Relaxed structures: WMoO6

Hydrostatic pressure was applied to WMoO6. The atoms and the lattice relaxed at each pressure.

WMoO6 (I4/mmm), at 2.5 GPa, relaxed in PBEsol (Quantum ESPRESSO):
{"group": "I4/mmm", "cell": {"a": 5.351, "c": 15.159}, "sites": [["Mo", "4e", 0, 0, 0.1234], ["O", "2a", 0, 0, 0], ["O", "2b", 0, 0, 0.5], ["O", "4e", 0, 0, 0.2512], ["O", "16m", 0.248, 0.248, 0.125], ["W", "4e", 0, 0, 0.3737]]}

WMoO6 (I4/mmm), at 5 GPa, relaxed in PBEsol (Quantum ESPRESSO):
{"group": "I4/mmm", "cell": {"a": 5.334, "c": 15.102}, "sites": [["Mo", "4e", 0, 0, 0.1237], ["O", "2a", 0, 0, 0], ["O", "2b", 0, 0, 0.5], ["O", "4e", 0, 0, 0.2507], ["O", "16m", 0.2482, 0.2482, 0.1249], ["W", "4e", 0, 0, 0.3739]]}

WMoO6 (I4/mmm), at 7.5 GPa, relaxed in PBEsol (Quantum ESPRESSO):
{"group": "I4/mmm", "cell": {"a": 5.317, "c": 15.051}, "sites": [["Mo", "4e", 0, 0, 0.1238], ["O", "2a", 0, 0, 0], ["O", "2b", 0, 0, 0.5], ["O", "4e", 0, 0, 0.2505], ["O", "16m", 0.2483, 0.2483, 0.1249], ["W", "4e", 0, 0, 0.374]]}
